Relaxed structures: In

Films of In were cut with (001), (100), (110) or (101) faces. Each has the bulk's composition, and bare surfaces. The in-plane lattice was held at the bulk's, and all atoms relaxed.

The (001) surface of In (I4/mmm), 14.0 Å film, relaxed in PBEsol (VASP):
8
Lattice="3.8384 0 0 0 3.8384 0 0 0 25.2069" pbc="T T F"
In 0.96 0.96 6.499
In 2.879 2.879 8.153
In 0.96 0.96 9.942
In 2.879 2.879 11.715
In 0.96 0.96 13.492
In 2.879 2.879 15.264
In 0.96 0.96 17.054
In 2.879 2.879 18.707

The (100) surface of In (I4/mmm), 13.4 Å film, relaxed in PBEsol (VASP):
7
Lattice="3.8384 0 0 0 3.5007 0 0 0 24.4598" pbc="T T F"
In 2.879 0.875 6.433
In 0.96 2.626 8.348
In 2.879 0.875 10.261
In 0.96 2.626 12.23
In 2.879 0.875 14.199
In 0.96 2.626 16.112
In 2.879 0.875 18.027

The (110) surface of In (I4/mmm), 13.5 Å film, relaxed in PBEsol (VASP):
5
Lattice="3.2296 -0.0016 0 -1.3309 2.9426 0 0 0 23.8044" pbc="T T F"
In 0.475 0.735 6.471
In 1.424 2.206 9.181
In 0.475 0.735 11.902
In 1.424 2.206 14.623
In 0.475 0.735 17.334

The (101) surface of In (I4/mmm), 12.9 Å film, relaxed in PBEsol (VASP) (doubtful):
5
Lattice="3.2296 0.0008 0 -0.9494 3.0869 0 0 0 23.3025" pbc="T T F"
In 2.518 1.719 6.637
In 1.08 0.395 9.165
In 2.186 1.964 11.651
In 1.012 0.446 14.138
In 1.854 2.209 16.666
